Sr3NiRuO6 (R-3c)

The starting structure is that of Sr3CoRuO6 (R-3c), with Co replaced by Ni.

VASP relaxed the atoms and the lattice in PBE+U, with PBE PAW potentials (O, Ni_pv, Sr_sv, Ru_pv), a 520 eV cutoff, Gaussian smearing of 0.05 eV, U = 6.2 eV on Ni d and 4×4×4 k-points along the computed cell's own vectors. r2SCAN was run once at that geometry, with no U, from the same starting spins. The spins are collinear and spin–orbit coupling is left out, so no moment has an orbital part. An atom's moment is the part within a sphere round it, so the atoms' moments needn't add up to the cell's. In a test, such moments on V to Ni lay typically 0.2 to 0.4 μB from measured ordered moments. In a test, a search of spin orders like the one below ended with antiparallel spins for three in four known antiferromagnets, and with parallel ones for seven in eight ferromagnets.

Computing times, on virtual CPUs of a shared Intel Xeon server
Method | k-points | Work | Runs | Total CPU time
PBE+U (VASP) | 4×4×4 | 1 cell of 22 atoms, relaxed | 7 | 4.5 h
r2SCAN (VASP) | 4×4×4 | 1 cell of 22 atoms, fixed geometry | 1 | 3.4 h
A total includes any relaxation, mostly from another method's geometry, and further runs for band edges, spin states, other properties or references, whose cells and meshes can differ.

In a metal, r2SCAN tends to overstate moments. The PBE+U formation energy is against the pure elements, each relaxed by the same method but with no U on Ni. It includes the fitted corrections of Wang et al. (2021) that the Materials Project uses: −0.687 eV for each O and −2.541 eV for each Ni. In a test on known compounds, such values lay typically 0.05 eV per atom from measured enthalpies, and over 0.18 in one case of ten. It doesn't show whether the crystal is stable against other compounds.

The crystal is trigonal, R-3c (No. 167, hexagonal axes), with a = 9.699 Å, c = 11.183 Å. These and the sites are of the conventional cell, and the computed one has 22 atoms.

Element | Site | Position | Spin moment in PBE+U (μB) | Spin moment in r2SCAN (μB)
O | 36f | 0.1732, 0.0243, 0.1130 | −0.04 | −0.01
Ni | 6a | 0, 0, 1/4 | 1.76 | 1.56
Sr | 18e | 0, 0.3630, 1/4 | 0.00 | 0.00
Ru | 6b | 0, 0, 0 | −1.38 | −1.44

Net spin moment of the 22-atom cell: PBE+U gives 0.00 μB, r2SCAN gives 0.00 μB
Formation energy: PBE+U gives −2.364 eV/atom
Volume: PBE+U gives 13.80 Å³ per atom

In PBE+U the state given has antiparallel spins that cancel, and no gap or one of under 0.1 eV. Its spins started with sizes of 3 μB on Ni and 2 μB on Ru. The crystal was first relaxed from a start with parallel spins, and two other patterns of signs were then tried at that geometry. The lower lay 32 meV per atom of Ni or Ru below the first state, so it was relaxed in its turn and is the one given. The first had parallel spins, with a net moment of 8.00 μB for this cell. An order that wasn't tried may lie lower. The relaxation kept the symmetry of the atoms and their starting spins. Any distortions of under 0.02 Å were then averaged out.